Relaxed structures: Rb2TiF5

Films of Rb2TiF5 with (010) faces were cut to different thicknesses. Each has the bulk's composition, and bare surfaces. Indices refer to the conventional cell of the ordered crystal (Immm). The in-plane lattice was held at the bulk's, and all atoms relaxed.

Rb2TiF5 (Immm), spin-polarized, relaxed in r2SCAN+D3(BJ)-ATM:
{"group": "Immm", "cell": {"a": 4.105, "b": 6.192, "c": 11.636}, "sites": [["F", "2b", 0, 0.5, 0.5], ["F", "8l", 0, 0.2161, 0.1222], ["Rb", "4i", 0, 0, 0.3335], ["Ti", "2a", 0, 0, 0]]}

The (010) surface of Rb2TiF5 (Immm), 6.3 Å film, spin-polarized, relaxed in r2SCAN:
16
Lattice="11.7109 0 0 0 4.1099 0 0 0 18.8945" pbc="T T F"
F 4.382 2.055 6.82
F 7.329 2.055 6.82
Rb 2.091 2.055 7.957
Ti 5.855 2.055 7.996
Rb 9.62 2.055 7.957
F 5.855 0 8.199
F 1.407 0 9.412
F 10.304 0 9.412
F 4.448 2.055 9.482
F 7.263 2.055 9.482
F 0 2.055 10.696
Ti 0 0 10.899
Rb 3.765 0 10.938
Rb 7.946 0 10.938
F 1.474 0 12.074
F 10.237 0 12.074

The (010) surface of Rb2TiF5 (Immm), 6.3 Å film, spin-polarized, relaxed in PBEsol:
16
Lattice="11.6576 0 0 0 4.0171 0 0 0 18.8945" pbc="T T F"
F 4.438 2.009 6.807
F 7.22 2.009 6.807
Rb 2.103 2.009 7.838
Rb 9.554 2.009 7.838
Ti 5.829 2.009 8.047
F 5.829 0 8.162
F 1.388 0 9.402
F 10.269 0 9.402
F 4.44 2.009 9.492
F 7.217 2.009 9.492
F 0 2.009 10.732
Ti 0 0 10.847
Rb 3.725 0 11.057
Rb 7.932 0 11.057
F 1.391 0 12.087
F 10.267 0 12.087

The (010) surface of Rb2TiF5 (Immm), 6.3 Å film, spin-polarized, relaxed in r2SCAN+D3(BJ)-ATM:
16
Lattice="11.6365 0 0 0 4.105 0 0 0 18.8945" pbc="T T F"
F 4.344 2.053 6.81
F 7.293 2.053 6.81
Rb 2.062 2.053 7.959
Ti 5.818 2.053 7.984
Rb 9.575 2.053 7.959
F 5.818 0 8.19
F 1.404 0 9.423
F 10.233 0 9.423
F 4.414 2.053 9.472
F 7.222 2.053 9.472
F 0 2.053 10.705
Ti 0 0 10.911
Rb 3.757 0 10.935
Rb 7.88 0 10.935
F 1.474 0 12.084
F 10.162 0 12.084

The (010) surface of Rb2TiF5 (Immm), 9.5 Å film, spin-polarized, relaxed in r2SCAN:
24
Lattice="11.7109 0 0 0 4.1099 0 0 0 22.0471" pbc="T T F"
F 4.364 2.055 6.705
F 7.347 2.055 6.705
Ti 5.855 2.055 7.857
F 5.855 0 7.993
Rb 2.162 2.055 8.068
Rb 9.549 2.055 8.068
F 4.484 2.055 9.327
F 7.227 2.055 9.327
F 1.433 0 9.634
F 10.278 0 9.634
Ti 0 0 11.024
Rb 4.024 0 11.024
Rb 7.686 0 11.024
F 0 2.055 11.024
F 1.433 0 12.413
F 10.278 0 12.413
F 4.484 2.055 12.72
F 7.227 2.055 12.72
Rb 2.162 2.055 13.979
Rb 9.549 2.055 13.979
F 5.855 0 14.054
Ti 5.855 2.055 14.19
F 4.364 2.055 15.342
F 7.347 2.055 15.342

The (010) surface of Rb2TiF5 (Immm), 9.5 Å film, spin-polarized, relaxed in PBEsol:
24
Lattice="11.6576 0 0 0 4.0171 0 0 0 22.0471" pbc="T T F"
F 4.402 2.009 6.666
F 7.255 2.009 6.666
Rb 2.133 2.009 7.928
Ti 5.829 2.009 7.86
Rb 9.525 2.009 7.928
F 5.829 0 7.955
F 4.468 2.009 9.306
F 7.189 2.009 9.306
F 1.399 0 9.628
F 10.258 0 9.628
Ti 0 0 11.024
Rb 3.9 0 11.024
Rb 7.758 0 11.024
F 0 2.009 11.024
F 1.399 0 12.419
F 10.258 0 12.419
F 4.468 2.009 12.741
F 7.189 2.009 12.741
F 5.829 0 14.092
Rb 2.133 2.009 14.119
Rb 9.525 2.009 14.119
Ti 5.829 2.009 14.187
F 4.402 2.009 15.381
F 7.255 2.009 15.381

The (010) surface of Rb2TiF5 (Immm), 9.5 Å film, spin-polarized, relaxed in r2SCAN+D3(BJ)-ATM:
24
Lattice="11.6365 0 0 0 4.105 0 0 0 22.0471" pbc="T T F"
F 4.331 2.053 6.704
F 7.305 2.053 6.704
Ti 5.818 2.053 7.86
F 5.818 0 7.999
Rb 2.136 2.053 8.068
Rb 9.501 2.053 8.068
F 4.447 2.053 9.327
F 7.19 2.053 9.327
F 1.43 0 9.634
F 10.207 0 9.634
Ti 0 0 11.024
Rb 3.998 0 11.024
Rb 7.639 0 11.024
F 0 2.053 11.024
F 1.43 0 12.413
F 10.207 0 12.413
F 4.447 2.053 12.72
F 7.19 2.053 12.72
F 5.818 0 14.048
Rb 2.136 2.053 13.979
Rb 9.501 2.053 13.979
Ti 5.818 2.053 14.187
F 4.331 2.053 15.343
F 7.305 2.053 15.343

The (010) surface of Rb2TiF5 (Immm), 12.6 Å film, spin-polarized, relaxed in r2SCAN+D3(BJ)-ATM:
32
Lattice="11.6365 0 0 0 4.105 0 0 0 25.1997" pbc="T T F"
F 4.358 2.053 6.78
F 7.279 2.053 6.78
Ti 5.818 2.053 7.969
F 5.818 0 8.116
Rb 2.137 2.053 8.054
Rb 9.499 2.053 8.054
F 4.429 2.053 9.423
F 7.207 2.053 9.423
F 1.419 0 9.562
F 10.218 0 9.562
F 0 2.053 10.915
Ti 0 0 10.955
Rb 3.944 0 11.11
Rb 7.692 0 11.11
F 1.433 0 12.277
F 10.204 0 12.277
F 4.385 2.053 12.923
F 7.251 2.053 12.923
Rb 1.874 2.053 14.089
Rb 9.762 2.053 14.089
Ti 5.818 2.053 14.244
F 5.818 0 14.285
F 4.4 2.053 15.638
F 7.237 2.053 15.638
F 1.389 0 15.777
F 10.248 0 15.777
Rb 3.681 0 17.145
Rb 7.955 0 17.145
F 0 2.053 17.084
Ti 0 0 17.231
F 1.461 0 18.419
F 10.176 0 18.419

The (010) surface of Rb2TiF5 (Immm), 15.8 Å film, spin-polarized, relaxed in r2SCAN:
40
Lattice="11.7109 0 0 0 4.1099 0 0 0 28.3523" pbc="T T F"
F 4.381 2.055 6.773
F 7.33 2.055 6.773
Ti 5.855 2.055 7.945
F 5.855 0 8.082
Rb 2.162 2.055 8.084
Rb 9.549 2.055 8.084
F 4.473 2.055 9.405
F 7.238 2.055 9.405
F 1.416 0 9.615
F 10.295 0 9.615
Ti 0 0 11.02
F 0 2.055 10.979
Rb 3.953 0 11.091
Rb 7.758 0 11.091
F 1.434 0 12.351
F 10.277 0 12.351
F 4.425 2.055 12.849
F 7.286 2.055 12.849
F 5.855 0 14.176
Rb 1.959 2.055 14.176
Ti 5.855 2.055 14.176
Rb 9.752 2.055 14.176
F 4.425 2.055 15.504
F 7.286 2.055 15.504
F 1.434 0 16.001
F 10.277 0 16.001
Ti 0 0 17.333
Rb 3.953 0 17.261
Rb 7.758 0 17.261
F 0 2.055 17.374
F 1.416 0 18.737
F 10.295 0 18.737
F 4.473 2.055 18.948
F 7.238 2.055 18.948
F 5.855 0 20.271
Rb 2.162 2.055 20.268
Rb 9.549 2.055 20.268
Ti 5.855 2.055 20.408
F 4.381 2.055 21.58
F 7.33 2.055 21.58

The (010) surface of Rb2TiF5 (Immm), 15.8 Å film, spin-polarized, relaxed in PBEsol:
40
Lattice="11.6576 0 0 0 4.0171 0 0 0 28.3523" pbc="T T F"
F 4.415 2.009 6.693
F 7.243 2.009 6.693
Rb 2.135 2.009 7.906
Ti 5.829 2.009 7.903
Rb 9.522 2.009 7.906
F 5.829 0 8.001
F 4.461 2.009 9.343
F 7.196 2.009 9.343
F 1.403 0 9.576
F 10.255 0 9.576
Ti 0 0 10.968
F 0 2.009 10.955
Rb 3.861 0 11.051
Rb 7.796 0 11.051
F 1.388 0 12.35
F 10.269 0 12.35
F 4.424 2.009 12.819
F 7.233 2.009 12.819
F 5.829 0 14.176
Rb 1.978 2.009 14.176
Ti 5.829 2.009 14.176
Rb 9.68 2.009 14.176
F 4.424 2.009 15.533
F 7.233 2.009 15.533
F 1.388 0 16.002
F 10.269 0 16.002
Rb 3.861 0 17.301
Rb 7.796 0 17.301
Ti 0 0 17.385
F 0 2.009 17.398
F 1.403 0 18.776
F 10.255 0 18.776
F 4.461 2.009 19.009
F 7.196 2.009 19.009
F 5.829 0 20.352
Rb 2.135 2.009 20.446
Ti 5.829 2.009 20.449
Rb 9.522 2.009 20.446
F 4.415 2.009 21.66
F 7.243 2.009 21.66

The (010) surface of Rb2TiF5 (Immm), 15.8 Å film, spin-polarized, relaxed in r2SCAN+D3(BJ)-ATM:
40
Lattice="11.6365 0 0 0 4.105 0 0 0 28.3523" pbc="T T F"
F 4.345 2.053 6.785
F 7.291 2.053 6.785
Ti 5.818 2.053 7.958
F 5.818 0 8.098
Rb 2.134 2.053 8.101
Rb 9.503 2.053 8.101
F 4.438 2.053 9.417
F 7.199 2.053 9.417
F 1.413 0 9.633
F 10.223 0 9.633
Ti 0 0 11.038
F 0 2.053 10.998
Rb 3.935 0 11.101
Rb 7.702 0 11.101
F 1.433 0 12.367
F 10.203 0 12.367
F 4.39 2.053 12.849
F 7.247 2.053 12.849
F 5.818 0 14.176
Rb 1.937 2.053 14.176
Ti 5.818 2.053 14.176
Rb 9.699 2.053 14.176
F 4.39 2.053 15.503
F 7.247 2.053 15.503
F 1.433 0 15.986
F 10.203 0 15.986
Ti 0 0 17.314
Rb 3.935 0 17.251
Rb 7.702 0 17.251
F 0 2.053 17.355
F 1.413 0 18.719
F 10.223 0 18.719
F 4.438 2.053 18.935
F 7.199 2.053 18.935
F 5.818 0 20.254
Rb 2.134 2.053 20.251
Rb 9.503 2.053 20.251
Ti 5.818 2.053 20.394
F 4.345 2.053 21.567
F 7.291 2.053 21.567
